Relaxed structures: BaNbP2O8

Shear strain was applied to BaNbP2O8 between [0001] and [1-100]. The strain is the decrease of the right angle between them, in hundredths of a radian. Indices refer to the conventional cell of the ordered crystal (P-3m1). Only the atoms relaxed in the strained cells.

BaNbP2O8 (P-3m1), relaxed in PBEsol (VASP):
{"group": "P-3m1", "cell": {"a": 5.245, "c": 7.33}, "sites": [["Ba", "1a", 0, 0, 0], ["Nb", "1b", 0, 0, 0.5], ["O", "2d", "1/3", "2/3", 0.0497], ["O", "6i", 0.1735, 0.3471, 0.3302], ["P", "2d", "1/3", "2/3", 0.2559]]}

BaNbP2O8 (P-3m1), +1.12% shear strain between [0001] and [1-100], relaxed in r2SCAN (VASP):
{"group": "C2/m", "cell": {"a": 9.084, "b": 5.244, "c": 7.404, "beta": 90.64}, "sites": [["Ba", "2a", 0, 0, 0], ["Nb", "2c", 0, 0, 0.5], ["O", "4i", 0.1651, 0.5, 0.0558], ["O", "4i", 0.1759, 0, 0.667], ["O", "8j", 0.0862, 0.2617, 0.3307], ["P", "4i", 0.1652, 0.5, 0.2586]]}

BaNbP2O8 (P-3m1), +1.12% shear strain between [0001] and [1-100], relaxed in PBEsol (VASP):
{"group": "C2/m", "cell": {"a": 9.084, "b": 5.245, "c": 7.33, "beta": 90.64}, "sites": [["Ba", "2a", 0, 0, 0], ["Nb", "2c", 0, 0, 0.5], ["O", "4i", 0.1646, 0.5, 0.0497], ["O", "4i", 0.1747, 0, 0.6689], ["O", "8j", 0.0857, 0.2602, 0.3298], ["P", "4i", 0.1651, 0.5, 0.2559]]}

BaNbP2O8 (P-3m1), +2.25% shear strain between [0001] and [1-100], relaxed in r2SCAN (VASP):
{"group": "C2/m", "cell": {"a": 9.084, "b": 5.244, "c": 7.405, "beta": 91.29}, "sites": [["Ba", "2a", 0, 0, 0], ["Nb", "2c", 0, 0, 0.5], ["O", "4i", 0.1642, 0.5, 0.0558], ["O", "4i", 0.1778, 0, 0.6641], ["O", "8j", 0.0845, 0.2615, 0.3293], ["P", "4i", 0.1634, 0.5, 0.2586]]}

BaNbP2O8 (P-3m1), +2.25% shear strain between [0001] and [1-100], relaxed in PBEsol (VASP):
{"group": "C2/m", "cell": {"a": 9.085, "b": 5.245, "c": 7.33, "beta": 91.29}, "sites": [["Ba", "2a", 0, 0, 0], ["Nb", "2c", 0, 0, 0.5], ["O", "4i", 0.1629, 0.5, 0.0497], ["O", "4i", 0.1762, 0, 0.6674], ["O", "8j", 0.0844, 0.2601, 0.3291], ["P", "4i", 0.1635, 0.5, 0.2559]]}

BaNbP2O8 (P-3m1), +3.38% shear strain between [0001] and [1-100], relaxed in r2SCAN (VASP) (doubtful):
{"group": "C2/m", "cell": {"a": 9.085, "b": 5.244, "c": 7.405, "beta": 91.94}, "sites": [["Ba", "2a", 0, 0, 0], ["Nb", "2c", 0, 0, 0.5], ["O", "4i", 0.1633, 0.5, 0.056], ["O", "4i", 0.1796, 0, 0.6613], ["O", "8j", 0.083, 0.2612, 0.3281], ["P", "4i", 0.1616, 0.5, 0.2586]]}

BaNbP2O8 (P-3m1), +3.38% shear strain between [0001] and [1-100], relaxed in PBEsol (VASP):
{"group": "C2/m", "cell": {"a": 9.085, "b": 5.245, "c": 7.331, "beta": 91.94}, "sites": [["Ba", "2a", 0, 0, 0], ["Nb", "2c", 0, 0, 0.5], ["O", "4i", 0.1615, 0.5, 0.0498], ["O", "4i", 0.178, 0, 0.6652], ["O", "8j", 0.0827, 0.2599, 0.3281], ["P", "4i", 0.1617, 0.5, 0.256]]}
